Relaxed structures: Mg3CdZn4O8

Biaxial strain was applied to Mg3CdZn4O8 in the (001) plane. Positive strain is tensile. Indices refer to the conventional cell of the ordered crystal (Pm). The atoms and the rest of the lattice relaxed, so that the only stress is the imposed one.

Mg3CdZn4O8 (Pm), relaxed in r2SCAN (VASP):
{"group": "Pm", "cell": {"a": 5.238, "b": 6.622, "c": 5.689, "beta": 90.01}, "sites": [["Cd", "1b", 0.9944, 0.5, 0.169], ["Mg", "1a", 0.499, 0, 0.8321], ["Mg", "1a", 0.9999, 0, 0.1688], ["Mg", "1b", 0.4993, 0.5, 0.8203], ["O", "1a", 0.376, 0, 0.1622], ["O", "1a", 0.8775, 0, 0.8433], ["O", "1b", 0.4218, 0.5, 0.1625], ["O", "1b", 0.8747, 0.5, 0.799], ["O", "2c", 0.3806, 0.2475, 0.67], ["O", "2c", 0.8728, 0.2274, 0.3459], ["Zn", "2c", 0.0007, 0.2419, 0.6686], ["Zn", "2c", 0.4958, 0.2441, 0.3368]]}

Mg3CdZn4O8 (Pm), -1.2% biaxial strain in the (001) plane, relaxed in r2SCAN (VASP):
{"group": "Pm", "cell": {"a": 5.175, "b": 6.542, "c": 5.768, "beta": 90.04}, "sites": [["Cd", "1b", 0.9925, 0.5, 0.166], ["Mg", "1a", 0.4966, 0, 0.8332], ["Mg", "1a", 0.9985, 0, 0.1684], ["Mg", "1b", 0.4971, 0.5, 0.821], ["O", "1a", 0.3777, 0, 0.1597], ["O", "1a", 0.8782, 0, 0.8467], ["O", "1b", 0.4245, 0.5, 0.1595], ["O", "1b", 0.8757, 0.5, 0.8017], ["O", "2c", 0.3819, 0.2473, 0.6671], ["O", "2c", 0.8755, 0.2276, 0.3488], ["Zn", "2c", 0.4952, 0.244, 0.3381], ["Zn", "2c", 0.9982, 0.2412, 0.6678]]}

Mg3CdZn4O8 (Pm), -1.2% biaxial strain in the (001) plane, relaxed in PBE (VASP):
{"group": "Pm", "cell": {"a": 5.253, "b": 6.616, "c": 5.832, "beta": 90.03}, "sites": [["Cd", "1b", 0.9933, 0.5, 0.166], ["Mg", "1a", 0.4978, 0, 0.8329], ["Mg", "1a", 0.9994, 0, 0.1682], ["Mg", "1b", 0.4975, 0.5, 0.8216], ["O", "1a", 0.3771, 0, 0.1591], ["O", "1a", 0.8779, 0, 0.8466], ["O", "1b", 0.422, 0.5, 0.1595], ["O", "1b", 0.8746, 0.5, 0.8028], ["O", "2c", 0.382, 0.2474, 0.668], ["O", "2c", 0.8751, 0.2279, 0.3479], ["Zn", "2c", 0.4952, 0.244, 0.3384], ["Zn", "2c", 0.9991, 0.2417, 0.6674]]}

Mg3CdZn4O8 (Pm), +1.2% biaxial strain in the (001) plane, relaxed in r2SCAN (VASP):
{"group": "Pm", "cell": {"a": 5.301, "b": 6.701, "c": 5.613, "beta": 90.03}, "sites": [["Cd", "1b", 0.9971, 0.5, 0.172], ["Mg", "1a", 0.0014, 0, 0.1694], ["Mg", "1a", 0.5002, 0, 0.8309], ["Mg", "1b", 0.5007, 0.5, 0.8193], ["O", "1a", 0.3746, 0, 0.1646], ["O", "1a", 0.876, 0, 0.8402], ["O", "1b", 0.4199, 0.5, 0.1655], ["O", "1b", 0.8733, 0.5, 0.7965], ["O", "2c", 0.3788, 0.2478, 0.6724], ["O", "2c", 0.8712, 0.2274, 0.343], ["Zn", "2c", 0.0019, 0.2423, 0.6701], ["Zn", "2c", 0.4978, 0.2439, 0.3353]]}

Mg3CdZn4O8 (Pm), +1.2% biaxial strain in the (001) plane, relaxed in PBE (VASP):
{"group": "Pm", "cell": {"a": 5.381, "b": 6.777, "c": 5.685, "beta": 90.05}, "sites": [["Cd", "1b", 0.9983, 0.5, 0.1715], ["Mg", "1a", 0.0022, 0, 0.1692], ["Mg", "1a", 0.5002, 0, 0.8306], ["Mg", "1b", 0.5002, 0.5, 0.8198], ["O", "1a", 0.3745, 0, 0.1637], ["O", "1a", 0.8752, 0, 0.8408], ["O", "1b", 0.4183, 0.5, 0.1651], ["O", "1b", 0.8718, 0.5, 0.7982], ["O", "2c", 0.3786, 0.2478, 0.6727], ["O", "2c", 0.8719, 0.2278, 0.3424], ["Zn", "2c", 0.0015, 0.2427, 0.67], ["Zn", "2c", 0.4989, 0.2438, 0.3355]]}

Mg3CdZn4O8 (Pm), +2.4% biaxial strain in the (001) plane, relaxed in r2SCAN (VASP):
{"group": "Pm", "cell": {"a": 5.364, "b": 6.78, "c": 5.538, "beta": 90.03}, "sites": [["Cd", "1b", 0.9999, 0.5, 0.1752], ["Mg", "1a", 0.0026, 0, 0.17], ["Mg", "1a", 0.5011, 0, 0.8296], ["Mg", "1b", 0.5018, 0.5, 0.8184], ["O", "1a", 0.3733, 0, 0.1671], ["O", "1a", 0.8748, 0, 0.837], ["O", "1b", 0.4184, 0.5, 0.1689], ["O", "1b", 0.8721, 0.5, 0.7943], ["O", "2c", 0.3771, 0.2479, 0.6749], ["O", "2c", 0.8697, 0.2274, 0.34], ["Zn", "2c", 0.0027, 0.2428, 0.6713], ["Zn", "2c", 0.4997, 0.2434, 0.3336]]}

Mg3CdZn4O8 (Pm), +2.4% biaxial strain in the (001) plane, relaxed in PBE (VASP):
{"group": "Pm", "cell": {"a": 5.445, "b": 6.857, "c": 5.614, "beta": 90.05}, "sites": [["Cd", "1b", 0.0005, 0.5, 0.1741], ["Mg", "1a", 0.0034, 0, 0.1699], ["Mg", "1a", 0.501, 0, 0.8296], ["Mg", "1b", 0.5011, 0.5, 0.8189], ["O", "1a", 0.3735, 0, 0.1661], ["O", "1a", 0.8742, 0, 0.8379], ["O", "1b", 0.4169, 0.5, 0.1679], ["O", "1b", 0.8706, 0.5, 0.796], ["O", "2c", 0.3772, 0.248, 0.675], ["O", "2c", 0.8707, 0.2279, 0.3395], ["Zn", "2c", 0.0023, 0.2432, 0.6712], ["Zn", "2c", 0.5005, 0.2438, 0.3342]]}

Mg3CdZn4O8 (Pm), +2.4% biaxial strain in the (001) plane, other dimensions held, relaxed in r2SCAN (VASP):
{"group": "Pm", "cell": {"a": 5.364, "b": 6.78, "c": 5.689, "beta": 90.01}, "sites": [["Cd", "1b", 0.9966, 0.5, 0.1717], ["Mg", "1a", 0.001, 0, 0.1694], ["Mg", "1a", 0.5, 0, 0.8313], ["Mg", "1b", 0.5008, 0.5, 0.8201], ["O", "1a", 0.375, 0, 0.1652], ["O", "1a", 0.8769, 0, 0.8397], ["O", "1b", 0.4189, 0.5, 0.1662], ["O", "1b", 0.8737, 0.5, 0.7975], ["O", "2c", 0.3786, 0.2478, 0.6719], ["O", "2c", 0.8713, 0.2278, 0.3429], ["Zn", "2c", 0.0015, 0.2427, 0.6686], ["Zn", "2c", 0.4984, 0.2438, 0.336]]}

Mg3CdZn4O8 (Pm), +2.4% biaxial strain in the (001) plane, other dimensions held, relaxed in PBE (VASP):
{"group": "Pm", "cell": {"a": 5.445, "b": 6.857, "c": 5.757, "beta": 90.04}, "sites": [["Cd", "1b", 0.9977, 0.5, 0.1714], ["Mg", "1a", 0.0018, 0, 0.1694], ["Mg", "1a", 0.4999, 0, 0.8309], ["Mg", "1b", 0.5003, 0.5, 0.8203], ["O", "1a", 0.3748, 0, 0.1642], ["O", "1a", 0.8759, 0, 0.8404], ["O", "1b", 0.4173, 0.5, 0.1653], ["O", "1b", 0.872, 0.5, 0.7993], ["O", "2c", 0.3785, 0.2479, 0.6721], ["O", "2c", 0.8721, 0.2282, 0.3423], ["Zn", "2c", 0.0012, 0.2431, 0.669], ["Zn", "2c", 0.4995, 0.244, 0.3359]]}
